Computed properties of Cu3InGa2O6 (C2/m)

This crystal was modelled from CuGaO2 (R-3m) by replacing 33.3% of the Ga by In in an ordered pattern.

How was it computed?
The geometry is from PBEsol (VASP, 520 eV cutoff) under symmetry constraints. Single-point runs followed with the hybrid B3LYP (VASP).

Computing times, on virtual CPUs of a shared Intel Xeon server
Method | k-points | One run
PBEsol (VASP) | 6×6×5 | 3.5 min on 2 CPUs
SCAN (VASP) | 6×6×5 | 14 min on 2 CPUs
B3LYP (VASP) | 3×3×3 | 4.7 min on 16 CPUs
One run is the wall time to compute the 12-atom cell from scratch, at fixed geometry with those k-points, plus any analysis of its bands, orbitals and charges, which differs between methods.

The thermal expansion is from quasi-harmonic theory to first order, for the perfect crystal. Against 85 measured crystals, PBEsol's mean coefficient was typically 8% off in insulators and 12% in metals, mostly too low, and one time in ten a quarter off or more. The phonons were computed in supercells, with k-meshes of their own. The learned potential's expansion is only a rough guide: typically 10% off PBEsol's, and at times a third or more.

Where are the atoms?
The crystal is monoclinic (C2/m). Its primitive cell in extended XYZ format, in Å:
12
Lattice="-4.6231 -2.6691 -0.0038 4.6238 -2.6703 0.0019 1.5446 0.8918 5.7357" pbc="T T T"
O -0.002 -1.652 3.898
O -2.973 -1.845 3.896
O 2.974 -1.843 3.9
O 0.006 -0.125 1.836
O 1.653 -2.605 1.836
O -1.646 -2.602 1.834
Cu 0.067 -0.115 0
Cu 1.541 -2.67 0
Cu -1.607 -2.554 -0.002
In 0.002 -3.559 2.866
Ga 1.543 -0.889 2.868
Ga -1.539 -0.889 2.866

What is known of its stability?
At 0 K, PBEsol finds no imaginary vibration at the zone centre. Its PBEsol energy of mixing from CuGaO2 and CuInO2 in the R-3m structure is +16 meV/atom.

What does the calculation predict?
Property | PBEsol | B3LYP
Band gap (eV) | 0.66 | 2.52
Formation energy (eV/atom) | −1.319 | n/a
Volume per atom (Å³) | 11.80 | n/a
Mean linear thermal expansion coefficient at 300 K (10⁻⁶/K) | 5.85 | n/a

In PBEsol the gap is nearly direct in this ordered cell; the valence edge is mainly Cu d.